Hexagonal TiRu6Ge6 from first principles

TiRu6Ge6 was modelled from TiCo6Ge6 (P6/mmm) by replacing Co by Ru.

Structure relaxed by r2SCAN in our DFT code. Also run on that structure: the hybrid HSE06 (our DFT code). Relaxed separately: PBEsol (our DFT code) and the machine-learned potential PET-OMat-S.

Computing times, on virtual CPUs of a shared Intel Xeon server
Method | k-points | One run
r2SCAN (our DFT code) | 7×7×4 | 3.2 min on 2 CPUs
r2SCAN (VASP) | 7×7×4 | not given
PBEsol (our DFT code) | 7×7×4 | 2.5 min on 2 CPUs
r2SCAN+rVV10 (our DFT code) | 7×7×4 | 5.4 min on 1 CPU
HSE06 (our DFT code) | 7×7×4 | 4.2 min on 16 CPUs
HISS (our DFT code) | 7×7×4 | 5.5 min on 16 CPUs
PET-OMat-S | n/a | under 1 s on 1 CPU
PBEsol+DMFT (w2dynamics) | 8×8×4 | not given
One run is the wall time to compute the 13-atom cell from scratch, at fixed geometry with those k-points, plus any analysis of its bands, orbitals and charges, which differs between methods. DMFT's k-points and times are for primitive cells, which can have fewer atoms, and one run covers its bands and all the iterations of its loop.

A machine-learned potential finds that this structure, once disturbed, distorts and gains at least 106 meV per atom. r2SCAN tends to overstate a metal's moments. HSE06 tends to make a metal's bands too wide and its moments too large, so a GGA is often nearer to measurement. The density of states is a broadened average over interpolated bands, and can be 20% or more from the value at the Fermi level itself. Bulk TiRu6Ge6 was computed with parallel spins. At its relaxed geometry under PBEsol, the lower of two antiparallel starts ends within 15 meV per magnetic atom, so the true order is left open. That test may not hold for r2SCAN, which finds much larger moments.

Hexagonal, P6/mmm (No. 191), with a = 5.423 Å, c = 7.794 Å
Ti 1a (0, 0, 0)
Ru 6i (0, 1/2, 0.248)
Ge 2c (1/3, 2/3, 0), 2d (1/3, 2/3, 1/2), 2e (0, 0, 0.338)

Property | r2SCAN | HSE06 | PBEsol | PET-OMat-S
Formation energy (eV/atom) | −0.137 | n/a | −0.167 | −0.135
Spin moment per atom (μB) | 0.30 | 0.34 | 0.09 | n/a
Volume per atom (Å³) | 15.27 | n/a | 14.98 | 15.53
Density of states within 0.4 eV of E_F (states/eV per atom) | 0.67 | 0.34 | 0.95 | n/a

It has no band gap in r2SCAN, and the states at the Fermi level are mainly Ru d. It has none in HSE06 or HISS either. Dynamical mean-field theory (PBEsol+DMFT in w2dynamics; U = 4.7 eV and J = 0.62 eV on Ru d; U = 3.7 eV and J = 0.57 eV on Ti d) describes the paramagnet at 600 K. Such results depend on U and J. The paramagnet is a metal whose carriers scatter off the localised d electrons of Ti, so no mass enhancement is given. It has unscreened d moments of up to 0.7 μB.

At 0 K, PBEsol finds a vibration that is very soft or unstable.